Relaxed structures: TiO2

In TiO2, one Ti atom in 8 was replaced by Ca, Ge or Ir. All runs used one cell of 24 atoms, in which the atoms and the lattice relaxed.

Ca substituting for Ti in TiO2 (Pbcn), 1 in 8, spin-polarized, relaxed in PBEsol:
24
Lattice="-4.5817 0.0001 -4.9903 4.6248 0.0013 -5.0306 4.6025 -5.5881 -0.0194" pbc="T T T"
Ti 2.344 -3.726 -8.778
Ti 0.137 -0.984 -8.773
O 3.541 -5.024 -8.266
O 3.405 -2.217 -7.892
O 1.154 -0.78 -7.256
O 1.311 -3.496 -7.083
Ca 4.625 -4.617 -6.288
Ti 2.318 -1.902 -6.234
O 3.662 -0.656 -5.58
O -1.265 -3.499 -5.446
O 3.232 -3.271 -5.317
O -1.107 -0.784 -5.279
O 5.846 -2.216 -4.682
O 1.055 -4.871 -4.597
O 1.232 -2.008 -4.629
O 5.702 -5.023 -4.301
Ti 2.318 -3.699 -3.771
Ti -0.096 -0.981 -3.758
O 3.583 -4.873 -2.952
O 3.4 -2.016 -2.912
O 1.398 -3.277 -2.227
O 0.964 -0.662 -1.961
Ti 4.615 -4.589 -1.268
Ti 2.307 -1.906 -1.305

Ge substituting for Ti in TiO2 (Pbcn), 1 in 8, relaxed in PBEsol:
24
Lattice="-4.5262 0 -4.8749 4.5123 0 -4.862 4.5192 -5.469 0.0065" pbc="T T T"
Ti 2.247 -3.707 -8.517
Ti -0.003 -0.962 -8.526
O 3.493 -4.797 -7.655
O 3.271 -2.085 -7.701
O 1.203 -3.363 -6.916
O 1.014 -0.611 -6.887
Ge 4.511 -4.582 -6.079
Ti 2.271 -1.805 -6.066
O -1.221 -3.363 -5.255
O 3.309 -3.385 -5.275
O -1.031 -0.611 -5.285
O 3.473 -0.628 -5.235
O 1.028 -4.834 -4.478
O 5.528 -4.797 -4.503
O 1.231 -2.096 -4.475
O 5.75 -2.085 -4.457
Ti 2.254 -3.703 -3.648
Ti -0.014 -0.962 -3.646
O 3.48 -4.834 -2.819
O 3.278 -2.096 -2.821
O 1.036 -0.628 -2.062
O 1.2 -3.385 -2.021
Ti 4.517 -4.506 -1.211
Ti 2.237 -1.805 -1.23

Ir substituting for Ti in TiO2 (Pbcn), 1 in 8, spin-polarized, relaxed in PBEsol:
24
Lattice="-4.5538 0 -4.9486 4.4996 0 -4.8983 4.5267 -5.5026 0.0251" pbc="T T T"
Ti 2.216 -3.681 -8.603
Ti -0.068 -0.944 -8.636
O 3.434 -4.827 -7.811
O 3.261 -2.08 -7.768
O 1.19 -3.387 -6.962
O 1.025 -0.653 -6.999
Ir 4.493 -4.71 -6.129
Ti 2.285 -1.844 -6.116
O -1.258 -3.387 -5.347
O 3.276 -3.39 -5.317
O -1.092 -0.653 -5.309
O 3.469 -0.643 -5.3
O 1.011 -4.839 -4.526
O 1.215 -2.086 -4.513
O 5.725 -2.08 -4.49
O 5.552 -4.827 -4.447
Ti 2.243 -3.726 -3.68
Ti 0 -0.944 -3.673
O 3.475 -4.839 -2.834
O 3.271 -2.086 -2.847
O 1.017 -0.643 -2.06
O 1.21 -3.39 -2.043
Ti 4.52 -4.526 -1.206
Ti 2.201 -1.844 -1.244
